Relaxed structures: KRhSe2

Films of KRhSe2 with (10-10) faces were cut to different thicknesses. Each has the bulk's composition, and bare surfaces. Indices refer to the conventional cell of the ordered crystal (P-3m1). The in-plane lattice was held at the bulk's, and all atoms relaxed.

KRhSe2 (P-3m1), relaxed in HSE06:
{"group": "P-3m1", "cell": {"a": 3.816, "c": 7.281}, "sites": [["K", "1a", 0, 0, 0], ["Rh", "1b", 0, 0, 0.5], ["Se", "2d", "1/3", "2/3", 0.3328]]}

The (10-10) surface of KRhSe2 (P-3m1), 6.6 Å film, relaxed in HSE06:
8
Lattice="3.8152 0 0 0 7.2813 0 0 0 18.5126" pbc="T T F"
Se 0 2.403 6.652
K 1.908 7.223 7.282
Rh 1.908 3.545 7.709
Se 0 4.848 8.675
Se 1.908 2.433 9.838
Rh 0 3.737 10.804
K 0 0.058 11.231
Se 1.908 4.879 11.861

The (10-10) surface of KRhSe2 (P-3m1), 6.6 Å film, relaxed in PBEsol:
8
Lattice="3.8201 0 0 0 7.1416 0 0 0 18.5126" pbc="T T F"
Se 0 2.45 6.64
K 1.91 7.118 7.266
Rh 1.91 3.522 7.708
Se 0 4.795 8.665
Se 1.91 2.347 9.848
Rh 0 3.62 10.805
K 0 0.024 11.246
Se 1.91 4.691 11.873

The (10-10) surface of KRhSe2 (P-3m1), 6.6 Å film, relaxed in r2SCAN:
8
Lattice="3.8326 0 0 0 7.261 0 0 0 18.5126" pbc="T T F"
Se 0 2.452 6.627
K 1.916 7.228 7.266
Rh 1.916 3.568 7.704
Se 0 4.878 8.677
Se 1.916 2.383 9.836
Rh 0 3.693 10.809
K 0 0.033 11.246
Se 1.916 4.809 11.886

The (10-10) surface of KRhSe2 (P-3m1), 9.9 Å film, relaxed in HSE06:
12
Lattice="3.8152 0 0 0 7.2813 0 0 0 21.8202" pbc="T T F"
Se 0 2.317 6.736
K 1.908 7.096 7.073
Rh 1.908 3.492 7.759
Se 0 4.86 8.69
Se 1.908 2.42 9.87
K 0 0 10.91
Rh 0 3.641 10.91
Se 1.908 4.862 11.95
Se 0 2.421 13.13
Rh 1.908 3.789 14.061
K 1.908 0.185 14.747
Se 0 4.965 15.085

The (10-10) surface of KRhSe2 (P-3m1), 9.9 Å film, relaxed in PBEsol:
12
Lattice="3.8201 0 0 0 7.1416 0 0 0 21.8202" pbc="T T F"
Se 0 2.326 6.701
K 1.91 6.977 7.085
Rh 1.91 3.441 7.742
Se 0 4.774 8.679
Se 1.91 2.38 9.87
K 0 0 10.91
Rh 0 3.571 10.91
Se 1.91 4.761 11.951
Se 0 2.368 13.142
Rh 1.91 3.701 14.078
K 1.91 0.164 14.735
Se 0 4.815 15.12

The (10-10) surface of KRhSe2 (P-3m1), 9.9 Å film, relaxed in r2SCAN:
12
Lattice="3.8326 0 0 0 7.261 0 0 0 21.8202" pbc="T T F"
Se 0 2.348 6.688
K 1.916 7.096 7.07
Rh 1.916 3.497 7.739
Se 0 4.879 8.679
Se 1.916 2.405 9.858
K 0 0 10.91
Rh 0 3.63 10.91
Se 1.916 4.856 11.962
Se 0 2.382 13.142
Rh 1.916 3.764 14.081
K 1.916 0.165 14.75
Se 0 4.913 15.133

The (10-10) surface of KRhSe2 (P-3m1), 13.2 Å film, relaxed in HSE06:
16
Lattice="3.8152 0 0 0 7.2813 0 0 0 25.1278" pbc="T T F"
Se 0 2.12 6.831
K 1.908 6.895 6.929
Rh 1.908 3.356 7.788
Se 0 4.768 8.645
Se 1.908 2.413 9.951
K 0 7.221 10.72
Rh 0 3.637 10.943
Se 1.908 4.888 12.028
Se 0 2.394 13.1
Rh 1.908 3.644 14.185
K 1.908 0.06 14.407
Se 0 4.868 15.177
Se 1.908 2.513 16.483
Rh 0 3.925 17.34
K 0 0.386 18.199
Se 1.908 5.161 18.297

The (10-10) surface of KRhSe2 (P-3m1), 13.2 Å film, relaxed in PBEsol:
16
Lattice="3.8201 0 0 0 7.1416 0 0 0 25.1278" pbc="T T F"
Se 0 2.157 6.771
K 1.91 6.802 6.959
Rh 1.91 3.322 7.76
Se 0 4.693 8.643
Se 1.91 2.376 9.933
K 0 7.094 10.743
Rh 0 3.564 10.932
Se 1.91 4.789 12.021
Se 0 2.353 13.107
Rh 1.91 3.577 14.195
K 1.91 0.047 14.385
Se 0 4.765 15.195
Se 1.91 2.449 16.484
Rh 0 3.819 17.368
K 0 0.339 18.169
Se 1.91 4.984 18.356

The (10-10) surface of KRhSe2 (P-3m1), 13.2 Å film, relaxed in r2SCAN:
16
Lattice="3.8326 0 0 0 7.261 0 0 0 25.1278" pbc="T T F"
Se 0 2.175 6.763
K 1.916 6.916 6.93
Rh 1.916 3.38 7.756
Se 0 4.803 8.631
Se 1.916 2.405 9.922
K 0 7.215 10.738
Rh 0 3.626 10.929
Se 1.916 4.89 12.027
Se 0 2.371 13.101
Rh 1.916 3.635 14.199
K 1.916 0.046 14.39
Se 0 4.856 15.206
Se 1.916 2.458 16.497
Rh 0 3.881 17.372
K 0 0.345 18.198
Se 1.916 5.086 18.365

The (10-10) surface of KRhSe2 (P-3m1), 16.5 Å film, relaxed in HSE06:
20
Lattice="3.8152 0 0 0 7.2813 0 0 0 28.4354" pbc="T T F"
K 1.908 6.416 6.742
Se 0 1.595 7.067
Rh 1.908 2.954 7.856
Se 0 4.444 8.551
Se 1.908 2.262 10.11
K 0 7.04 10.439
Rh 0 3.549 10.98
Se 1.908 4.856 12.009
Se 0 2.408 13.158
K 1.908 0 14.218
Rh 1.908 3.641 14.218
Se 0 4.874 15.277
Se 1.908 2.426 16.426
Rh 0 3.732 17.455
K 0 0.242 17.997
Se 1.908 5.019 18.325
Se 0 2.838 19.884
Rh 1.908 4.328 20.579
Se 0 5.687 21.369
K 1.908 0.865 21.693

The (10-10) surface of KRhSe2 (P-3m1), 16.5 Å film, relaxed in PBEsol:
20
Lattice="3.8201 0 0 0 7.1416 0 0 0 28.4354" pbc="T T F"
Se 0 1.939 6.852
K 1.91 6.59 6.857
Rh 1.91 3.153 7.783
Se 0 4.563 8.6
Se 1.91 2.323 10
K 0 7.027 10.616
Rh 0 3.539 10.948
Se 1.91 4.782 12.022
Se 0 2.377 13.132
K 1.91 0 14.218
Rh 1.91 3.571 14.218
Se 0 4.765 15.303
Se 1.91 2.359 16.413
Rh 0 3.602 17.487
K 0 0.115 17.819
Se 1.91 4.818 18.435
Se 0 2.578 19.835
Rh 1.91 3.989 20.653
K 1.91 0.551 21.578
Se 0 5.203 21.584

The (10-10) surface of KRhSe2 (P-3m1), 16.5 Å film, relaxed in r2SCAN:
20
Lattice="3.8326 0 0 0 7.261 0 0 0 28.4354" pbc="T T F"
K 1.916 6.696 6.815
Se 0 1.945 6.852
Rh 1.916 3.207 7.776
Se 0 4.671 8.578
Se 1.916 2.352 9.99
K 0 7.147 10.601
Rh 0 3.601 10.941
Se 1.916 4.889 12.017
Se 0 2.4 13.123
K 1.916 0 14.218
Rh 1.916 3.63 14.218
Se 0 4.861 15.312
Se 1.916 2.372 16.418
Rh 0 3.66 17.494
K 0 0.114 17.835
Se 1.916 4.909 18.446
Se 0 2.59 19.858
Rh 1.916 4.054 20.659
K 1.916 0.565 21.621
Se 0 5.316 21.584
